Trigonal Al4NAsSb2 from first principles

This crystal was derived from Ga4NAsSb2 (P3m1; itself made from GaAs by substitution) by replacing Ga by Al.

Structure relaxed by r2SCAN in the program VASP. Relaxed separately: PBEsol (VASP) and the machine-learned potential PET-OMat-S.

Computing times, on virtual CPUs of a shared Intel Xeon server
Method | k-points | One run
r2SCAN (VASP) | 11×11×3 | 4.6 min on 1 CPU
PBEsol (VASP) | 11×11×3 | 91 s on 1 CPU
OFR2 (VASP) | 11×11×3 | 4.2 min on 1 CPU
HSE06 (VASP) | 12×12×4 | 29 min on 16 CPUs
PET-OMat-S | n/a | under 1 s on 1 CPU
One run is the wall time to compute the 8-atom cell from scratch, at fixed geometry with those k-points, plus any analysis of its bands, orbitals and charges, which differs between methods. HSE06 (VASP) takes its exact exchange from every second k-point along each axis.

A machine-learned potential finds that this structure, once disturbed, distorts and gains at least 203 meV per atom. The density of states is a broadened average over interpolated bands, and can be 20% or more from the value at the Fermi level itself.

Method | Formation energy (eV/atom) | Volume per atom (Å³) | Density of states at E_F (states/eV per atom)
r2SCAN | −0.217 | 22.55 | 0.13
PBEsol | −0.107 | 22.39 | 0.18
PET-OMat-S | −0.129 | 23.04 | n/a

It has no band gap in r2SCAN. It has none in HSE06 either.

At 0 K, PET-OMat-S finds it unstable, with imaginary vibration at the zone centre (down to 89i cm⁻¹).

data_Al4NAsSb2
_symmetry_space_group_name_H-M 'P3m1'
_symmetry_Int_Tables_number 156
_cell_length_a 3.974
_cell_length_b 3.974
_cell_length_c 13.186
_cell_angle_alpha 90
_cell_angle_beta 90
_cell_angle_gamma 120
loop_
_atom_site_label
_atom_site_fract_x
_atom_site_fract_y
_atom_site_fract_z
N1 0.3333 0.6667 0.9348
Al1 0 0 0.5004
Al2 0.3333 0.6667 0.2511
Al3 0 0 0.9625
Al4 0.3333 0.6667 0.7941
As1 0.3333 0.6667 0.4379
Sb1 0 0 0.1649
Sb2 0 0 0.7023